Relaxed structures: Cu3Ga3Se2Te4

In Cu3Ga3Se2Te4, one Cu atom in 6 (site 1 of 3) was replaced by Ni, Cd or Pb. All runs used one cell of 24 atoms, in which the atoms and the lattice relaxed.

Cu3Ga3Se2Te4 (C2), relaxed in r2SCAN:
{"group": "C2", "cell": {"a": 35.557, "b": 5.906, "c": 5.89, "beta": 99.28}, "sites": [["Cu", "4c", 0.0365, 0.996, 0.2855], ["Cu", "4c", 0.1253, 0.5099, 0.384], ["Cu", "4c", 0.2058, 0.5152, 0.9403], ["Ga", "4c", 0.0384, 0.4939, 0.7887], ["Ga", "4c", 0.1246, 0.9915, 0.8649], ["Ga", "4c", 0.2066, 0.9863, 0.4686], ["Se", "2a", 0, 0.2464, 0], ["Se", "2b", 0, 0.7433, 0.5], ["Se", "4c", 0.165, 0.7453, 0.6638], ["Te", "4c", 0.0811, 0.7484, 0.0908], ["Te", "4c", 0.0812, 0.2461, 0.5638], ["Te", "4c", 0.1663, 0.2581, 0.1652], ["Te", "4c", 0.2499, 0.2493, 0.7631]]}

Cu3Ga3Se2Te4 (C2), relaxed in PBEsol:
{"group": "C2", "cell": {"a": 35.405, "b": 5.856, "c": 5.847, "beta": 99.26}, "sites": [["Cu", "4c", 0.0363, 0.9961, 0.2855], ["Cu", "4c", 0.1254, 0.5101, 0.3847], ["Cu", "4c", 0.2057, 0.5158, 0.9397], ["Ga", "4c", 0.0385, 0.4939, 0.7889], ["Ga", "4c", 0.1246, 0.9915, 0.8654], ["Ga", "4c", 0.2066, 0.9858, 0.4686], ["Se", "2a", 0, 0.2416, 0], ["Se", "2b", 0, 0.7481, 0.5], ["Se", "4c", 0.1649, 0.7411, 0.6638], ["Te", "4c", 0.0812, 0.7487, 0.0949], ["Te", "4c", 0.0813, 0.2458, 0.5603], ["Te", "4c", 0.1663, 0.2619, 0.1654], ["Te", "4c", 0.2498, 0.2493, 0.7667]]}

Cu3Ga3Se2Te4 (C2), relaxed in HISS:
{"group": "C2", "cell": {"a": 35.339, "b": 5.926, "c": 5.893, "beta": 99.22}, "sites": [["Cu", "4c", 0.0368, 0.9956, 0.2851], ["Cu", "4c", 0.1253, 0.5106, 0.3832], ["Cu", "4c", 0.2058, 0.5153, 0.9408], ["Ga", "4c", 0.0384, 0.4934, 0.788], ["Ga", "4c", 0.1246, 0.9916, 0.8635], ["Ga", "4c", 0.2066, 0.9877, 0.468], ["Se", "2a", 0, 0.2546, 0], ["Se", "2b", 0, 0.7338, 0.5], ["Se", "4c", 0.1651, 0.7533, 0.6633], ["Te", "4c", 0.0812, 0.7477, 0.0827], ["Te", "4c", 0.0813, 0.246, 0.5695], ["Te", "4c", 0.1662, 0.2504, 0.1643], ["Te", "4c", 0.2499, 0.249, 0.7565]]}

Ni substituting for Cu (site 1 of 3) in Cu3Ga3Se2Te4 (C2), 1 in 6, spin-polarized, relaxed in r2SCAN:
24
Lattice="0.9748 0.0091 -5.7988 0.0144 -5.9115 0.0116 -17.7543 2.9997 0.0377" pbc="T T T"
Se -16.737 -1.404 -5.693
Cu -6.38 -2.839 -5.434
Te -13.98 1.512 -5.227
Ga -3.569 -0.015 -4.98
Te -11.04 -1.407 -4.84
Ga -0.576 -2.943 -4.528
Te -8.121 1.495 -4.415
Ni -15.785 -2.969 -4.181
Se -5.2 -1.475 -3.825
Cu -12.721 0.047 -3.549
Te -2.296 -4.423 -3.213
Ga -9.899 -3.026 -3.081
Se -17.241 1.555 -2.83
Ga -6.877 -0.061 -2.694
Te -14.488 -1.507 -2.542
Cu -4.062 -2.875 -2.203
Se -11.571 1.457 -1.944
Cu -0.996 0.012 -1.585
Te -8.649 -1.47 -1.362
Ga -16.171 0.011 -1.203
Te -5.719 -4.362 -0.922
Ga -13.203 -3.003 -0.783
Te -2.786 -1.461 -0.494
Cu -10.384 0.1 -0.335

Ni substituting for Cu (site 1 of 3) in Cu3Ga3Se2Te4 (C2), 1 in 6, spin-polarized, relaxed in PBEsol:
24
Lattice="0.9458 0.0055 -5.7435 -0.0009 -5.8392 0.0055 -17.7089 2.9169 -0.0419" pbc="T T T"
Se -16.724 -1.552 -5.744
Cu -6.397 -2.824 -5.411
Te -14.032 1.484 -5.186
Ga -3.571 -0.047 -4.976
Te -11.047 -1.379 -4.83
Ga -0.574 -2.95 -4.524
Te -8.126 1.461 -4.426
Ni -15.77 -2.94 -4.139
Se -5.206 -1.508 -3.827
Cu -12.714 0.055 -3.564
Te -2.327 -4.392 -3.211
Ga -9.909 -3.002 -3.078
Se -17.189 1.501 -2.936
Ga -6.874 -0.081 -2.707
Te -14.452 -1.515 -2.606
Cu -4.074 -2.858 -2.219
Se -11.567 1.4 -1.956
Cu -0.986 -0.018 -1.637
Te -8.643 -1.468 -1.36
Ga -16.157 -0.033 -1.251
Te -5.726 -4.31 -0.954
Ga -13.21 -2.977 -0.805
Te -2.761 -1.475 -0.556
Cu -10.368 0.09 -0.373

Ni substituting for Cu (site 1 of 3) in Cu3Ga3Se2Te4 (C2), 1 in 6, spin-polarized, relaxed in HISS:
24
Lattice="0.9528 0.0039 -5.8341 -0.0021 -5.944 0.0036 -17.5601 2.9669 0.0058" pbc="T T T"
Cu -6.334 -2.88 -5.48
Te -13.857 1.49 -5.339
Ga -3.546 -0.047 -5.035
Te -10.94 -1.479 -4.875
Ga -0.576 -3.011 -4.59
Te -8.059 1.48 -4.409
Ni -15.645 -3.003 -4.169
Se -5.16 -1.461 -3.864
Cu -12.593 0.064 -3.597
Te -2.297 -4.482 -3.316
Ga -9.81 -3.043 -3.102
Se -17.066 1.372 -2.894
Ga -6.812 -0.072 -2.725
Te -14.314 -1.529 -2.524
Cu -4.027 -2.909 -2.231
Se -11.453 1.506 -1.961
Cu -1.007 -0.029 -1.658
Te -8.553 -1.496 -1.418
Ga -15.98 -0.045 -1.224
Te -5.674 -4.457 -0.952
Ga -13.071 -3.022 -0.791
Te -2.758 -1.504 -0.473
Cu -10.278 0.09 -0.346
Se -17.538 -1.455 0.001

Ni substituting for Cu (site 1 of 3) in Cu3Ga3Se2Te4 (C2), 1 in 6, spin-polarized, relaxed in HSE06:
24
Lattice="0.9577 0.0008 -5.8687 -0.0055 -5.9755 -0.0001 -17.6194 2.9725 0.0128" pbc="T T T"
Cu -6.355 -2.904 -5.512
Te -13.926 1.496 -5.348
Ga -3.549 -0.056 -5.066
Te -10.985 -1.477 -4.903
Ga -0.566 -3.038 -4.622
Te -8.086 1.484 -4.445
Ni -15.705 -3.023 -4.175
Se -5.176 -1.492 -3.889
Cu -12.641 0.066 -3.616
Te -2.305 -4.511 -3.327
Ga -9.852 -3.064 -3.119
Se -17.115 1.38 -2.909
Ga -6.835 -0.079 -2.739
Te -14.366 -1.54 -2.552
Cu -4.04 -2.93 -2.246
Se -11.498 1.492 -1.965
Cu -1 -0.034 -1.673
Te -8.588 -1.509 -1.412
Ga -16.03 -0.056 -1.221
Te -5.694 -4.473 -0.96
Ga -13.13 -3.043 -0.792
Te -2.758 -1.518 -0.495
Cu -10.315 0.085 -0.343
Se -17.587 -1.504 0.002

Cd substituting for Cu (site 1 of 3) in Cu3Ga3Se2Te4 (C2), 1 in 6, relaxed in r2SCAN:
24
Lattice="0.9395 0.0184 -5.8805 0.031 -5.9656 0.0238 -18.136 3.0768 -0.1389" pbc="T T T"
Cu -6.558 -2.857 -5.588
Te -14.124 1.462 -5.385
Ga -3.785 -0.006 -5.167
Te -11.198 -1.42 -4.923
Ga -0.818 -2.928 -4.725
Te -8.298 1.519 -4.547
Cd -16.086 -2.815 -4.31
Se -5.39 -1.473 -3.973
Cu -12.856 0.057 -3.629
Te -2.508 -4.434 -3.39
Ga -10.028 -3.042 -3.16
Se 0.252 -1.514 -2.967
Ga -7.05 -0.042 -2.813
Te -14.613 -1.368 -2.409
Cu -4.25 -2.875 -2.34
Se -11.676 1.455 -2.019
Cu -1.213 0.066 -1.772
Te -8.785 -1.478 -1.437
Ga -16.574 0.167 -1.373
Te -5.869 -4.393 -1.02
Ga -13.28 -3.048 -0.819
Te -2.963 -1.445 -0.641
Cu -10.524 0.084 -0.382
Se -0.14 -4.397 -0.089

Cd substituting for Cu (site 1 of 3) in Cu3Ga3Se2Te4 (C2), 1 in 6, relaxed in PBEsol:
24
Lattice="0.9368 0.0183 -5.841 0.023 -5.9178 0.0224 -18.0234 3.0285 -0.1285" pbc="T T T"
Cu -6.52 -2.838 -5.547
Te -14.039 1.433 -5.339
Ga -3.761 -0.021 -5.132
Te -11.131 -1.39 -4.889
Ga -0.81 -2.915 -4.689
Te -8.242 1.498 -4.537
Cd -15.998 -2.827 -4.26
Se -5.355 -1.501 -3.942
Cu -12.777 0.057 -3.603
Te -2.494 -4.417 -3.348
Ga -9.968 -3.024 -3.138
Se 0.262 -1.505 -2.912
Ga -7.006 -0.053 -2.793
Te -14.524 -1.354 -2.415
Cu -4.223 -2.868 -2.325
Se -11.616 1.422 -2.006
Cu -1.193 0.054 -1.752
Te -8.743 -1.469 -1.405
Ga -16.476 0.13 -1.335
Te -5.841 -4.344 -1.013
Ga -13.211 -3.023 -0.809
Te -2.94 -1.443 -0.658
Cu -10.472 0.086 -0.384
Se -0.143 -4.398 -0.098

Cd substituting for Cu (site 1 of 3) in Cu3Ga3Se2Te4 (C2), 1 in 6, relaxed in HSE06:
24
Lattice="0.9527 0.0169 -5.9099 0.0238 -6.0062 0.021 -18.1532 3.0759 -0.1007" pbc="T T T"
Cu -6.559 -2.884 -5.593
Te -14.129 1.477 -5.456
Ga -3.778 -0.009 -5.163
Te -11.194 -1.453 -4.939
Ga -0.818 -2.973 -4.716
Te -8.303 1.522 -4.526
Cd -16.099 -2.889 -4.304
Se -5.394 -1.453 -3.971
Cu -12.876 0.064 -3.655
Te -2.516 -4.475 -3.394
Ga -10.036 -3.061 -3.167
Se 0.272 -1.551 -2.985
Ga -7.056 -0.044 -2.805
Te -14.615 -1.418 -2.422
Cu -4.265 -2.898 -2.322
Se -11.685 1.492 -2.027
Cu -1.216 0.047 -1.744
Te -8.786 -1.499 -1.456
Ga -16.594 0.106 -1.361
Te -5.885 -4.463 -1.001
Ga -13.277 -3.061 -0.814
Te -2.977 -1.473 -0.582
Cu -10.524 0.085 -0.377
Se -0.144 -4.413 -0.051

Pb substituting for Cu (site 1 of 3) in Cu3Ga3Se2Te4 (C2), 1 in 6, relaxed in r2SCAN:
24
Lattice="1.0725 0.0116 -5.7753 -0.1948 -5.9824 -0.0221 -18.5271 2.3964 0.2013" pbc="T T T"
Se 0.598 -4.802 -5.687
Cu -6.763 -3.137 -5.374
Te -11.343 -1.53 -4.826
Ga -3.878 -0.381 -4.848
Te -8.56 -4.675 -4.389
Ga -1.009 -3.466 -4.394
Se -5.583 -1.797 -3.738
Cu -12.966 0.129 -3.697
Pb -16.218 2.13 -3.501
Te -2.818 -4.876 -3.104
Ga -10.292 -3.207 -3.07
Se -0.034 -2.02 -2.672
Te -14.771 -1.427 -2.597
Ga -7.206 -0.306 -2.627
Cu -4.516 -3.245 -2.102
Se -11.838 1.397 -1.963
Cu -1.377 -0.402 -1.397
Te -9.038 -1.683 -1.326
Te -6.232 -4.722 -0.862
Ga -13.627 -3.03 -0.862
Ga -16.985 -0.808 -0.858
Te -3.221 -1.873 -0.372
Cu -10.748 -0.049 -0.344
Te -15.285 1.295 0.153

Pb substituting for Cu (site 1 of 3) in Cu3Ga3Se2Te4 (C2), 1 in 6, relaxed in PBEsol:
24
Lattice="1.0769 0.0032 -5.7195 -0.1963 -5.9114 -0.0304 -18.4312 2.3603 0.2347" pbc="T T T"
Se 0.637 -4.785 -5.593
Cu -6.721 -3.098 -5.312
Te -11.289 -1.481 -4.78
Ga -3.842 -0.382 -4.776
Te -8.513 -4.622 -4.374
Ga -0.983 -3.437 -4.324
Se -5.546 -1.808 -3.687
Cu -12.916 0.148 -3.672
Pb -16.077 1.991 -3.383
Te -2.793 -4.824 -3.025
Ga -10.242 -3.173 -3.045
Se -0.021 -1.982 -2.599
Te -14.726 -1.4 -2.631
Ga -7.165 -0.306 -2.592
Cu -4.485 -3.205 -2.063
Se -11.802 1.368 -1.949
Te -9.006 -1.658 -1.29
Cu -1.34 -0.396 -1.337
Ga -13.574 -2.965 -0.868
Te -6.2 -4.642 -0.843
Ga -16.889 -0.886 -0.795
Te -3.188 -1.848 -0.364
Cu -10.71 -0.035 -0.351
Te -15.231 1.266 0.111
